Relaxed structures: NiSi

A uniaxial stress strained NiSi along [001]. Positive strain is tensile. The atoms and the rest of the lattice relaxed, so that the only stress is the imposed one.

NiSi (Pnma), relaxed in AM05 (VASP):
{"group": "Pnma", "cell": {"a": 5.102, "b": 3.357, "c": 5.475}, "sites": [["Ni", "4c", 0.0105, 0.25, 0.8144], ["Si", "4c", 0.1775, 0.25, 0.412]]}

NiSi (Pnma), relaxed in r2SCAN+rVV10 (our DFT code):
{"group": "Pnma", "cell": {"a": 5.109, "b": 3.342, "c": 5.537}, "sites": [["Ni", "4c", 0.008, 0.25, 0.812], ["Si", "4c", 0.1785, 0.25, 0.4158]]}

NiSi (Pnma), -1% uniaxial strain along [001], relaxed in r2SCAN (our DFT code):
{"group": "Pnma", "cell": {"a": 5.119, "b": 3.366, "c": 5.503}, "sites": [["Ni", "4c", 0.0081, 0.25, 0.8122], ["Si", "4c", 0.1782, 0.25, 0.4143]]}

NiSi (Pnma), -1% uniaxial strain along [001], relaxed in PBEsol (our DFT code):
{"group": "Pnma", "cell": {"a": 5.111, "b": 3.378, "c": 5.448}, "sites": [["Ni", "4c", 0.0099, 0.25, 0.814], ["Si", "4c", 0.1782, 0.25, 0.4109]]}

NiSi (Pnma), -1% uniaxial strain along [001], relaxed in AM05 (VASP):
{"group": "Pnma", "cell": {"a": 5.098, "b": 3.382, "c": 5.419}, "sites": [["Ni", "4c", 0.0111, 0.25, 0.8152], ["Si", "4c", 0.1769, 0.25, 0.4095]]}

NiSi (Pnma), -1% uniaxial strain along [001], relaxed in BEEF-vdW (VASP):
{"group": "Pnma", "cell": {"a": 5.203, "b": 3.36, "c": 5.6}, "sites": [["Ni", "4c", 0.009, 0.25, 0.8131], ["Si", "4c", 0.1775, 0.25, 0.4167]]}

NiSi (Pnma), -1% uniaxial strain along [001], relaxed in r2SCAN+rVV10 (our DFT code):
{"group": "Pnma", "cell": {"a": 5.107, "b": 3.363, "c": 5.481}, "sites": [["Ni", "4c", 0.0085, 0.25, 0.8128], ["Si", "4c", 0.1779, 0.25, 0.4136]]}

NiSi (Pnma), -1% uniaxial strain along [001], relaxed in HSE06 (our DFT code):
{"group": "Pnma", "cell": {"a": 5.159, "b": 3.325, "c": 5.478}, "sites": [["Ni", "4c", 0.0081, 0.25, 0.8131], ["Si", "4c", 0.1796, 0.25, 0.4145]]}

NiSi (Pnma), -2% uniaxial strain along [001], relaxed in r2SCAN (our DFT code):
{"group": "Pnma", "cell": {"a": 5.119, "b": 3.386, "c": 5.448}, "sites": [["Ni", "4c", 0.0085, 0.25, 0.8129], ["Si", "4c", 0.1777, 0.25, 0.4122]]}

NiSi (Pnma), -2% uniaxial strain along [001], relaxed in PBEsol (our DFT code):
{"group": "Pnma", "cell": {"a": 5.11, "b": 3.399, "c": 5.393}, "sites": [["Ni", "4c", 0.0104, 0.25, 0.8147], ["Si", "4c", 0.1776, 0.25, 0.4086]]}

NiSi (Pnma), -2% uniaxial strain along [001], relaxed in AM05 (VASP):
{"group": "Pnma", "cell": {"a": 5.096, "b": 3.405, "c": 5.365}, "sites": [["Ni", "4c", 0.0117, 0.25, 0.8159], ["Si", "4c", 0.1763, 0.25, 0.4071]]}

NiSi (Pnma), -2% uniaxial strain along [001], relaxed in BEEF-vdW (VASP):
{"group": "Pnma", "cell": {"a": 5.194, "b": 3.389, "c": 5.544}, "sites": [["Ni", "4c", 0.0097, 0.25, 0.8138], ["Si", "4c", 0.1769, 0.25, 0.4142]]}

NiSi (Pnma), -2% uniaxial strain along [001], relaxed in r2SCAN+rVV10 (our DFT code):
{"group": "Pnma", "cell": {"a": 5.107, "b": 3.384, "c": 5.426}, "sites": [["Ni", "4c", 0.0089, 0.25, 0.8135], ["Si", "4c", 0.1773, 0.25, 0.4115]]}

NiSi (Pnma), -2% uniaxial strain along [001], relaxed in HSE06 (our DFT code):
{"group": "Pnma", "cell": {"a": 5.161, "b": 3.344, "c": 5.423}, "sites": [["Ni", "4c", 0.0085, 0.25, 0.8136], ["Si", "4c", 0.1793, 0.25, 0.4125]]}

NiSi (Pnma), -3% uniaxial strain along [001], relaxed in r2SCAN (our DFT code):
{"group": "Pnma", "cell": {"a": 5.12, "b": 3.406, "c": 5.392}, "sites": [["Ni", "4c", 0.009, 0.25, 0.8137], ["Si", "4c", 0.1771, 0.25, 0.41]]}

NiSi (Pnma), -3% uniaxial strain along [001], relaxed in PBEsol (our DFT code):
{"group": "Pnma", "cell": {"a": 5.11, "b": 3.421, "c": 5.338}, "sites": [["Ni", "4c", 0.011, 0.25, 0.8154], ["Si", "4c", 0.177, 0.25, 0.4062]]}

NiSi (Pnma), -3% uniaxial strain along [001], relaxed in AM05 (VASP):
{"group": "Pnma", "cell": {"a": 5.095, "b": 3.428, "c": 5.31}, "sites": [["Ni", "4c", 0.0123, 0.25, 0.8166], ["Si", "4c", 0.1757, 0.25, 0.4045]]}

NiSi (Pnma), -3% uniaxial strain along [001], relaxed in BEEF-vdW (VASP):
{"group": "Pnma", "cell": {"a": 5.189, "b": 3.415, "c": 5.487}, "sites": [["Ni", "4c", 0.0103, 0.25, 0.8144], ["Si", "4c", 0.1763, 0.25, 0.4117]]}

NiSi (Pnma), -3% uniaxial strain along [001], relaxed in r2SCAN+rVV10 (our DFT code):
{"group": "Pnma", "cell": {"a": 5.108, "b": 3.404, "c": 5.371}, "sites": [["Ni", "4c", 0.0094, 0.25, 0.8142], ["Si", "4c", 0.1768, 0.25, 0.4092]]}

NiSi (Pnma), -3% uniaxial strain along [001], relaxed in HSE06 (our DFT code):
{"group": "Pnma", "cell": {"a": 5.154, "b": 3.374, "c": 5.368}, "sites": [["Ni", "4c", 0.0089, 0.25, 0.8141], ["Si", "4c", 0.179, 0.25, 0.4098]]}

NiSi (Pnma), -3% uniaxial strain along [001], relaxed in LDA (CP2K):
{"group": "Pnma", "cell": {"a": 5.056, "b": 3.39, "c": 5.29}, "sites": [["Ni", "4c", 0.0106, 0.25, 0.8153], ["Si", "4c", 0.1777, 0.25, 0.4061]]}

NiSi (Pnma), -3% uniaxial strain along [001], other dimensions held, relaxed in r2SCAN (our DFT code):
{"group": "Pnma", "cell": {"a": 5.121, "b": 3.343, "c": 5.392}, "sites": [["Ni", "4c", 0.0092, 0.25, 0.8143], ["Si", "4c", 0.1769, 0.25, 0.4125]]}

NiSi (Pnma), -3% uniaxial strain along [001], other dimensions held, relaxed in PBEsol (our DFT code):
{"group": "Pnma", "cell": {"a": 5.113, "b": 3.355, "c": 5.338}, "sites": [["Ni", "4c", 0.0111, 0.25, 0.816], ["Si", "4c", 0.1768, 0.25, 0.409]]}

NiSi (Pnma), -3% uniaxial strain along [001], other dimensions held, relaxed in AM05 (VASP):
{"group": "Pnma", "cell": {"a": 5.102, "b": 3.358, "c": 5.31}, "sites": [["Ni", "4c", 0.0123, 0.25, 0.8171], ["Si", "4c", 0.1757, 0.25, 0.4076]]}

NiSi (Pnma), -3% uniaxial strain along [001], other dimensions held, relaxed in BEEF-vdW (VASP):
{"group": "Pnma", "cell": {"a": 5.209, "b": 3.333, "c": 5.487}, "sites": [["Ni", "4c", 0.0103, 0.25, 0.815], ["Si", "4c", 0.1764, 0.25, 0.4152]]}

NiSi (Pnma), -3% uniaxial strain along [001], other dimensions held, relaxed in r2SCAN+rVV10 (our DFT code):
{"group": "Pnma", "cell": {"a": 5.109, "b": 3.341, "c": 5.371}, "sites": [["Ni", "4c", 0.0096, 0.25, 0.8148], ["Si", "4c", 0.1766, 0.25, 0.4117]]}

NiSi (Pnma), -3% uniaxial strain along [001], other dimensions held, relaxed in HSE06 (our DFT code):
{"group": "Pnma", "cell": {"a": 5.16, "b": 3.306, "c": 5.368}, "sites": [["Ni", "4c", 0.0092, 0.25, 0.8147], ["Si", "4c", 0.1788, 0.25, 0.4126]]}
